Cd3WS6 (Fm-3m)

This crystal was built from Ba3WO6 (Fm-3m) by replacing O by S, then replacing Ba by Cd.

How was it computed?
The geometry is from PBE (VASP, 500 eV cutoff) under symmetry constraints. Values from the machine-learned potential PET-OMAD-S follow a separate relaxation.

Computing times, on virtual CPUs of a shared server
Method | k-points | One run
PBE (VASP) | 5×5×5 | not given
TPSS (Quantum ESPRESSO) | 5×5×5 | 17 min on 4 CPUs
HSE06 (VASP) | 3×3×3 | not given
PET-OMAD-S | n/a | under 1 s on 1 CPU
One run is the wall time to compute the 10-atom cell from scratch, at fixed geometry with those k-points, plus any analysis of its bands, orbitals and charges, which differs between methods.

A machine-learned potential finds that this structure, once disturbed, distorts and gains at least 450 meV per atom. The density of states is a broadened average over interpolated bands, and can be 20% or more from the value at the Fermi level itself. The formation energy's elemental references include the S8 molecule.

Where are the atoms?
Cubic, Fm-3m (No. 225), with a = 9.860 Å
S 24e (0, 0, 0.238)
Cd 8c (1/4, 1/4, 1/4), 4b (0, 0, 1/2)
W 4a (0, 0, 0)

What does the calculation predict?
Property | PBE | PET-OMAD-S
Formation energy (eV/atom) | 0.163 | 0.147
Volume per atom (Å³) | 23.97 | 22.76
Density of states at E_F (states/eV per atom) | 0.82 | n/a

It has no band gap in PBE, and the states at the Fermi level are mainly S p.

What is known of its stability?
At 0 K, PET-OMAD-S finds it unstable, with imaginary vibration at the zone centre (down to 196i cm⁻¹). In PBE it is unstable against its elements.